Relaxed structures: Ga5Al3Sb8

One point defect at a time was put into Ga5Al3Sb8: Sb-on-Ga antisite (site 3 of 5); Sb vacancy (site 7 of 8). The perfect cell has 48 atoms. Its lattice was held, and the atoms relaxed.

Ga5Al3Sb8 (Cm), relaxed in r2SCAN:
{"group": "Cm", "cell": {"a": 7.536, "b": 4.351, "c": 28.488, "beta": 95.06}, "sites": [["Al", "2a", 0.1246, 0, 0.374], ["Al", "2a", 0.3753, 0.5, 0.6258], ["Al", "2a", 0.5, 0, 0.5], ["Ga", "2a", 0, 0, 0], ["Ga", "2a", 0.1252, 0.5, 0.8755], ["Ga", "2a", 0.2496, 0.5, 0.249], ["Ga", "2a", 0.2504, 0, 0.7511], ["Ga", "2a", 0.3748, 0, 0.1245], ["Sb", "2a", 0.0312, 0, 0.0935], ["Sb", "2a", 0.0314, 0.5, 0.5942], ["Sb", "2a", 0.1561, 0, 0.4683], ["Sb", "2a", 0.1563, 0.5, 0.969], ["Sb", "2a", 0.2808, 0.5, 0.3426], ["Sb", "2a", 0.2815, 0, 0.8446], ["Sb", "2a", 0.406, 0, 0.218], ["Sb", "2a", 0.4067, 0.5, 0.72]]}

Ga5Al3Sb8 (Cm), relaxed in PBEsol:
{"group": "Cm", "cell": {"a": 7.512, "b": 4.337, "c": 28.374, "beta": 95.06}, "sites": [["Al", "2a", 0.1247, 0, 0.3741], ["Al", "2a", 0.3754, 0.5, 0.626], ["Al", "2a", 0.5, 0, 0.5], ["Ga", "2a", 0.1252, 0.5, 0.8756], ["Ga", "2a", 0.2496, 0.5, 0.2488], ["Ga", "2a", 0.2504, 0, 0.7512], ["Ga", "2a", 0.3748, 0, 0.1245], ["Ga", "2a", 0.5, 0.5, 0.0001], ["Sb", "2a", 0.0933, 0, 0.2799], ["Sb", "2a", 0.0941, 0.5, 0.7821], ["Sb", "2a", 0.2185, 0.5, 0.1554], ["Sb", "2a", 0.2192, 0, 0.6575], ["Sb", "2a", 0.3437, 0, 0.031], ["Sb", "2a", 0.3439, 0.5, 0.5317], ["Sb", "2a", 0.4686, 0, 0.4057], ["Sb", "2a", 0.4688, 0.5, 0.9065]]}

A neutral Sb-on-Ga antisite (site 3 of 5) in Ga5Al3Sb8 (Cm), 48-atom cell, spin-polarized, relaxed in r2SCAN:
48
Lattice="-6.5266 -3.7681 0 6.5266 -3.7681 0 2.1755 1.256 28.3766" pbc="T T T"
Sb 0.005 -5.042 0.807
Sb 4.338 -5.011 0.807
Sb 2.201 -1.241 0.801
Ga 0.013 -5.058 3.445
Ga 4.329 -4.996 3.445
Ga 2.231 -1.224 3.436
Sb 0.021 -2.5 4.078
Sb -4.338 -2.506 4.374
Sb 4.363 -2.504 4.374
Ga -4.355 -2.519 7.026
Sb -0.012 -2.519 7.037
Ga 4.343 -2.512 7.026
Sb -2.389 -3.891 8.079
Sb 2.366 -3.886 8.059
Sb 6.52 -3.545 8.059
Al -2.204 -3.785 10.72
Al 2.188 -3.782 10.708
Al 6.521 -3.751 10.708
Sb -0.006 -5.013 11.589
Sb -2.169 -1.267 11.589
Sb 2.152 -1.269 11.594
Al -0.007 -5.018 14.258
Al -2.173 -1.265 14.258
Al 2.157 -1.267 14.261
Sb -4.357 -2.516 15.127
Sb 4.344 -2.516 15.127
Sb -0.008 -2.517 15.158
Al -4.353 -2.514 17.793
Al -0.001 -2.513 17.815
Al 4.349 -2.513 17.793
Sb -2.179 -3.77 18.672
Sb 2.178 -3.772 18.672
Sb 6.524 -3.764 18.672
Ga -2.176 -3.768 21.318
Ga 2.177 -3.773 21.319
Ga 6.523 -3.765 21.319
Sb -0.001 -5.023 22.186
Sb -2.175 -1.257 22.186
Sb 2.174 -1.257 22.169
Ga 0.004 -5.021 24.828
Ga -2.171 -1.254 24.828
Ga 2.181 -1.253 24.803
Sb -4.346 -2.518 25.68
Sb 0.014 -2.504 25.679
Sb 4.348 -2.505 25.68
Ga 0.018 -2.502 28.318
Ga 4.345 -2.504 28.321
Ga 2.18 1.246 28.321

A neutral Sb-on-Ga antisite (site 3 of 5) in Ga5Al3Sb8 (Cm), 48-atom cell, spin-polarized, relaxed in PBEsol:
48
Lattice="-6.5058 -3.7561 0 6.5058 -3.7561 0 2.1686 1.252 28.2636" pbc="T T T"
Sb 0.001 -5.021 0.801
Sb 4.327 -5.001 0.801
Sb 2.183 -1.244 0.795
Ga 0.011 -5.042 3.429
Ga 4.313 -4.982 3.429
Ga 2.218 -1.223 3.422
Sb 0.016 -2.495 4.094
Sb -4.326 -2.499 4.33
Sb 4.347 -2.497 4.33
Ga -4.337 -2.51 6.96
Sb -0.009 -2.509 7.016
Ga 4.333 -2.501 6.96
Sb -2.375 -3.876 8.025
Sb 2.362 -3.872 8.006
Sb 6.502 -3.531 8.006
Al -2.188 -3.768 10.668
Al 2.179 -3.766 10.655
Al 6.503 -3.742 10.655
Sb -0.002 -4.998 11.533
Sb -2.161 -1.259 11.533
Sb 2.151 -1.262 11.537
Al -0.005 -5.002 14.201
Al -2.165 -1.26 14.201
Al 2.152 -1.262 14.203
Sb -4.342 -2.508 15.068
Sb -0.007 -2.508 15.098
Sb 4.332 -2.507 15.068
Al -4.338 -2.505 17.732
Al 4.336 -2.504 17.732
Al 0 -2.504 17.754
Sb -2.171 -3.758 18.61
Sb 2.172 -3.759 18.61
Sb 6.505 -3.752 18.61
Ga -2.17 -3.757 21.254
Ga 2.169 -3.761 21.255
Ga 6.502 -3.753 21.255
Sb -0.002 -5.007 22.106
Sb -2.169 -1.254 22.106
Sb 2.166 -1.253 22.091
Ga 0.003 -5.006 24.74
Ga -2.165 -1.251 24.74
Ga 2.172 -1.25 24.72
Sb -4.334 -2.508 25.583
Sb 0.01 -2.498 25.581
Sb 4.335 -2.499 25.583
Ga 0.01 -2.498 28.212
Ga 4.33 -2.499 28.214
Ga 2.169 1.244 28.214

A neutral Sb vacancy (site 7 of 8) in Ga5Al3Sb8 (Cm), 48-atom cell, relaxed in r2SCAN:
47
Lattice="-6.5266 -3.7681 0 6.5266 -3.7681 0 2.1755 1.256 28.3766" pbc="T T T"
Sb 0.026 -5.009 0.766
Sb -2.178 -1.293 0.764
Sb 2.142 -1.24 0.764
Ga 0.01 -5.018 3.442
Ga -2.176 -1.27 3.44
Ga 2.163 -1.25 3.44
Sb 4.348 -2.514 4.334
Sb -4.352 -2.513 4.368
Sb -0.001 -2.512 4.368
Ga -4.35 -2.513 7.043
Ga 0 -2.511 7.043
Ga 4.35 -2.513 7.02
Sb -2.175 -3.773 7.949
Sb 2.177 -3.767 7.949
Sb 6.523 -3.765 7.949
Al -2.171 -3.772 10.653
Al 2.175 -3.768 10.653
Al 6.525 -3.763 10.653
Sb 0.003 -5.023 11.588
Sb -2.175 -1.257 11.567
Sb 2.175 -1.255 11.567
Al 0.003 -5.023 14.302
Al -2.174 -1.256 14.27
Al 2.176 -1.255 14.27
Sb -4.338 -2.518 15.203
Sb 0.001 -2.498 15.203
Sb 4.342 -2.517 15.2
Al -4.336 -2.519 17.913
Al 0.002 -2.496 17.913
Al 4.344 -2.516 17.911
Sb -2.134 -3.789 18.844
Sb 2.141 -3.788 18.838
Sb 6.53 -3.722 18.844
Ga -1.963 -3.885 21.566
Ga 1.974 -3.884 21.556
Ga 6.531 -3.525 21.566
Sb 4.354 -5.021 22.221
Sb 2.18 -1.255 22.221
Ga -0.006 -5.028 24.029
Ga -2.18 -1.258 24.844
Ga 2.171 -1.259 24.844
Sb 2.065 -6.223 25.538
Sb -0.006 -2.636 25.538
Sb 4.449 -2.456 25.542
Ga 2.122 -6.252 28.21
Ga -0.002 -2.573 28.21
Ga 4.4 -2.484 28.213

A neutral Sb vacancy (site 7 of 8) in Ga5Al3Sb8 (Cm), 48-atom cell, relaxed in PBEsol:
47
Lattice="-6.5058 -3.7561 0 6.5058 -3.7561 0 2.1686 1.252 28.2636" pbc="T T T"
Sb 0.033 -4.989 0.739
Sb -2.17 -1.295 0.737
Sb 2.13 -1.232 0.737
Ga 0.013 -5.001 3.41
Ga -2.169 -1.269 3.407
Ga 2.153 -1.244 3.407
Sb -4.338 -2.505 4.341
Sb -0.001 -2.504 4.341
Sb 4.334 -2.506 4.296
Ga -4.337 -2.505 7.01
Ga -0.001 -2.503 7.01
Ga 4.336 -2.505 6.98
Sb -2.168 -3.762 7.914
Sb 2.17 -3.755 7.913
Sb 6.501 -3.752 7.914
Al -2.164 -3.762 10.614
Al 2.168 -3.757 10.614
Al 6.504 -3.749 10.614
Sb -2.168 -1.254 11.53
Sb 2.167 -1.251 11.53
Sb 0.003 -5.007 11.559
Al -2.168 -1.253 14.229
Al 2.169 -1.251 14.229
Al 0.002 -5.007 14.271
Sb -4.323 -2.512 15.168
Sb 0.001 -2.488 15.168
Sb 4.325 -2.511 15.166
Al -4.322 -2.511 17.875
Al 0.002 -2.488 17.875
Al 4.329 -2.509 17.874
Sb -2.125 -3.778 18.816
Sb 2.131 -3.778 18.812
Sb 6.509 -3.708 18.816
Ga -1.9 -3.903 21.532
Ga 1.907 -3.907 21.526
Ga 6.513 -3.45 21.532
Sb 4.34 -5.003 22.129
Sb 2.175 -1.252 22.129
Ga -0.008 -5.013 23.767
Ga -2.172 -1.253 24.747
Ga 2.166 -1.254 24.747
Sb 2.03 -6.185 25.398
Sb -0.004 -2.662 25.398
Sb 4.468 -2.429 25.401
Ga 2.108 -6.227 28.066
Ga -0.002 -2.573 28.066
Ga 4.395 -2.471 28.07
